Relaxed structures: TiAgZnIn

In TiAgZnIn, every In atom was replaced by Ga, Cd or Sn. Each began in the structure of TiAgZnIn, and the atoms and the lattice relaxed within its symmetry.

TiAgZnIn (P4mm), relaxed in optB86b-vdW (VASP):
{"group": "P4mm", "cell": {"a": 2.997, "c": 7.704}, "sites": [["Ag", "1a", 0, 0, 0.4481], ["In", "1b", 0.5, 0.5, 0.7257], ["Ti", "1a", 0, 0, 0.0002], ["Zn", "1b", 0.5, 0.5, 0.2237]]}

TiAgZnIn (P4mm), relaxed in GAM (VASP):
{"group": "P4mm", "cell": {"a": 3.046, "c": 7.91}, "sites": [["Ag", "1a", 0, 0, 0.4523], ["In", "1b", 0.5, 0.5, 0.7273], ["Ti", "1a", 0, 0, 0.9958], ["Zn", "1b", 0.5, 0.5, 0.2223]]}

TiAgZnIn (P4mm), relaxed in LAK (VASP):
{"group": "P4mm", "cell": {"a": 3.053, "c": 7.961}, "sites": [["Ag", "1a", 0, 0, 0.4476], ["In", "1b", 0.5, 0.5, 0.7297], ["Ti", "1a", 0, 0, 0.0004], ["Zn", "1b", 0.5, 0.5, 0.2201]]}

TiAgZnIn (P4mm), relaxed in HISS (our DFT code):
{"group": "P4mm", "cell": {"a": 2.976, "c": 7.865}, "sites": [["Ag", "1a", 0, 0, 0.4522], ["In", "1b", 0.5, 0.5, 0.7268], ["Ti", "1a", 0, 0, 0.9958], ["Zn", "1b", 0.5, 0.5, 0.2229]]}

TiAgZnGa (P4mm), relaxed in PBEsol (our DFT code) (doubtful: two programs disagree under PBEsol):
{"group": "P4mm", "cell": {"a": 2.85, "c": 7.526}, "sites": [["Ag", "1a", 0, 0, 0.4712], ["Ga", "1b", 0.5, 0.5, 0.7292], ["Ti", "1a", 0, 0, 0.9736], ["Zn", "1b", 0.5, 0.5, 0.2237]]}

TiAgZnGa (P4mm), relaxed in optB86b-vdW (VASP):
{"group": "P4mm", "cell": {"a": 2.865, "c": 7.618}, "sites": [["Ag", "1a", 0, 0, 0.4717], ["Ga", "1b", 0.5, 0.5, 0.7307], ["Ti", "1a", 0, 0, 0.9731], ["Zn", "1b", 0.5, 0.5, 0.2222]]}

TiAgZnGa (P4mm), relaxed in GAM (VASP):
{"group": "P4mm", "cell": {"a": 2.897, "c": 7.836}, "sites": [["Ag", "1a", 0, 0, 0.4761], ["Ga", "1b", 0.5, 0.5, 0.7317], ["Ti", "1a", 0, 0, 0.9689], ["Zn", "1b", 0.5, 0.5, 0.2209]]}

TiAgZnGa (P4mm), relaxed in LAK (VASP):
{"group": "P4mm", "cell": {"a": 2.919, "c": 7.823}, "sites": [["Ag", "1a", 0, 0, 0.4709], ["Ga", "1b", 0.5, 0.5, 0.7343], ["Ti", "1a", 0, 0, 0.9737], ["Zn", "1b", 0.5, 0.5, 0.2188]]}

TiAgZnGa (P4mm), relaxed in HSE06 (our DFT code):
{"group": "P4mm", "cell": {"a": 2.882, "c": 7.649}, "sites": [["Ag", "1a", 0, 0, 0.4733], ["Ga", "1b", 0.5, 0.5, 0.7307], ["Ti", "1a", 0, 0, 0.9714], ["Zn", "1b", 0.5, 0.5, 0.2224]]}

TiAgZnGa (P4mm), relaxed in HISS (our DFT code):
{"group": "P4mm", "cell": {"a": 2.868, "c": 7.656}, "sites": [["Ag", "1a", 0, 0, 0.4736], ["Ga", "1b", 0.5, 0.5, 0.7305], ["Ti", "1a", 0, 0, 0.9715], ["Zn", "1b", 0.5, 0.5, 0.2221]]}

TiAgZnCd (P4mm), relaxed in PBEsol (our DFT code):
{"group": "P4mm", "cell": {"a": 2.888, "c": 7.904}, "sites": [["Ag", "1a", 0, 0, 0.4517], ["Cd", "1b", 0.5, 0.5, 0.7224], ["Ti", "1a", 0, 0, 0.9988], ["Zn", "1b", 0.5, 0.5, 0.2248]]}

TiAgZnCd (P4mm), relaxed in optB86b-vdW (VASP):
{"group": "P4mm", "cell": {"a": 2.911, "c": 7.981}, "sites": [["Ag", "1a", 0, 0, 0.452], ["Cd", "1b", 0.5, 0.5, 0.7239], ["Ti", "1a", 0, 0, 0.9987], ["Zn", "1b", 0.5, 0.5, 0.2231]]}

TiAgZnCd (P4mm), relaxed in GAM (VASP):
{"group": "P4mm", "cell": {"a": 2.965, "c": 8.27}, "sites": [["Ag", "1a", 0, 0, 0.454], ["Cd", "1b", 0.5, 0.5, 0.7242], ["Ti", "1a", 0, 0, 0.9973], ["Zn", "1b", 0.5, 0.5, 0.2221]]}

TiAgZnCd (P4mm), relaxed in LAK (VASP):
{"group": "P4mm", "cell": {"a": 2.987, "c": 8.232}, "sites": [["Ag", "1a", 0, 0, 0.4511], ["Cd", "1b", 0.5, 0.5, 0.7266], ["Ti", "1a", 0, 0, 0.0021], ["Zn", "1b", 0.5, 0.5, 0.2179]]}

TiAgZnCd (P4mm), relaxed in HSE06 (our DFT code):
{"group": "P4mm", "cell": {"a": 2.936, "c": 8.026}, "sites": [["Ag", "1a", 0, 0, 0.4531], ["Cd", "1b", 0.5, 0.5, 0.725], ["Ti", "1a", 0, 0, 0.9982], ["Zn", "1b", 0.5, 0.5, 0.2213]]}

TiAgZnCd (P4mm), relaxed in HISS (our DFT code):
{"group": "P4mm", "cell": {"a": 2.934, "c": 8.007}, "sites": [["Ag", "1a", 0, 0, 0.4535], ["Cd", "1b", 0.5, 0.5, 0.7249], ["Ti", "1a", 0, 0, 0.9984], ["Zn", "1b", 0.5, 0.5, 0.2209]]}

TiAgZnSn (P4mm), unstable to distortion according to a learned potential, relaxed in PBEsol (our DFT code):
{"group": "P4mm", "cell": {"a": 3.02, "c": 7.629}, "sites": [["Ag", "1a", 0, 0, 0.4388], ["Sn", "1b", 0.5, 0.5, 0.7297], ["Ti", "1a", 0, 0, 0.0059], ["Zn", "1b", 0.5, 0.5, 0.2234]]}

TiAgZnSn (P4mm), unstable to distortion according to a learned potential, relaxed in optB86b-vdW (VASP):
{"group": "P4mm", "cell": {"a": 3.04, "c": 7.725}, "sites": [["Ag", "1a", 0, 0, 0.4388], ["Sn", "1b", 0.5, 0.5, 0.7307], ["Ti", "1a", 0, 0, 0.0063], ["Zn", "1b", 0.5, 0.5, 0.2219]]}

TiAgZnSn (P4mm), unstable to distortion according to a learned potential, relaxed in GAM (VASP):
{"group": "P4mm", "cell": {"a": 3.078, "c": 7.833}, "sites": [["Ag", "1a", 0, 0, 0.4488], ["Sn", "1b", 0.5, 0.5, 0.7321], ["Ti", "1a", 0, 0, 0.9973], ["Zn", "1b", 0.5, 0.5, 0.2194]]}

TiAgZnSn (P4mm), unstable to distortion according to a learned potential, relaxed in LAK (VASP):
{"group": "P4mm", "cell": {"a": 3.075, "c": 8.106}, "sites": [["Ag", "1a", 0, 0, 0.4367], ["Sn", "1b", 0.5, 0.5, 0.7388], ["Ti", "1a", 0, 0, 0.0065], ["Zn", "1b", 0.5, 0.5, 0.2157]]}

TiAgZnSn (P4mm), unstable to distortion according to a learned potential, relaxed in HSE06 (our DFT code):
{"group": "P4mm", "cell": {"a": 3.038, "c": 7.847}, "sites": [["Ag", "1a", 0, 0, 0.4406], ["Sn", "1b", 0.5, 0.5, 0.7316], ["Ti", "1a", 0, 0, 0.006], ["Zn", "1b", 0.5, 0.5, 0.2195]]}

TiAgZnSn (P4mm), unstable to distortion according to a learned potential, relaxed in HISS (our DFT code):
{"group": "P4mm", "cell": {"a": 3.017, "c": 7.889}, "sites": [["Ag", "1a", 0, 0, 0.442], ["Sn", "1b", 0.5, 0.5, 0.7313], ["Ti", "1a", 0, 0, 0.0056], ["Zn", "1b", 0.5, 0.5, 0.2189]]}

TiAgZnCd (P4mm), held on the lattice of TiAgZnIn, relaxed in r2SCAN (our DFT code):
{"group": "P4mm", "cell": {"a": 2.997, "c": 7.716}, "sites": [["Ag", "1a", 0, 0, 0.4498], ["Cd", "1b", 0.5, 0.5, 0.7218], ["Ti", "1a", 0, 0, 0.0007], ["Zn", "1b", 0.5, 0.5, 0.2254]]}

TiAgZnCd (P4mm), held on the lattice of TiAgZnIn, relaxed in PBEsol (our DFT code):
{"group": "P4mm", "cell": {"a": 2.976, "c": 7.625}, "sites": [["Ag", "1a", 0, 0, 0.4503], ["Cd", "1b", 0.5, 0.5, 0.7214], ["Ti", "1a", 0, 0, 0.9996], ["Zn", "1b", 0.5, 0.5, 0.2263]]}

TiAgZnCd (P4mm), held on the lattice of TiAgZnIn, relaxed in optB86b-vdW (VASP):
{"group": "P4mm", "cell": {"a": 2.997, "c": 7.704}, "sites": [["Ag", "1a", 0, 0, 0.4506], ["Cd", "1b", 0.5, 0.5, 0.7231], ["Ti", "1a", 0, 0, 0.9996], ["Zn", "1b", 0.5, 0.5, 0.2244]]}

TiAgZnCd (P4mm), held on the lattice of TiAgZnIn, relaxed in GAM (VASP):
{"group": "P4mm", "cell": {"a": 3.047, "c": 7.912}, "sites": [["Ag", "1a", 0, 0, 0.4524], ["Cd", "1b", 0.5, 0.5, 0.7234], ["Ti", "1a", 0, 0, 0.9984], ["Zn", "1b", 0.5, 0.5, 0.2236]]}

TiAgZnCd (P4mm), held on the lattice of TiAgZnIn, relaxed in LAK (VASP):
{"group": "P4mm", "cell": {"a": 3.051, "c": 7.978}, "sites": [["Ag", "1a", 0, 0, 0.4494], ["Cd", "1b", 0.5, 0.5, 0.726], ["Ti", "1a", 0, 0, 0.0025], ["Zn", "1b", 0.5, 0.5, 0.2197]]}

TiAgZnCd (P4mm), held on the lattice of TiAgZnIn, relaxed in HSE06 (our DFT code):
{"group": "P4mm", "cell": {"a": 2.997, "c": 7.818}, "sites": [["Ag", "1a", 0, 0, 0.452], ["Cd", "1b", 0.5, 0.5, 0.7243], ["Ti", "1a", 0, 0, 0.9994], ["Zn", "1b", 0.5, 0.5, 0.222]]}

TiAgZnCd (P4mm), held on the lattice of TiAgZnIn, relaxed in HISS (our DFT code):
{"group": "P4mm", "cell": {"a": 2.977, "c": 7.866}, "sites": [["Ag", "1a", 0, 0, 0.4526], ["Cd", "1b", 0.5, 0.5, 0.7242], ["Ti", "1a", 0, 0, 0.9992], ["Zn", "1b", 0.5, 0.5, 0.2217]]}
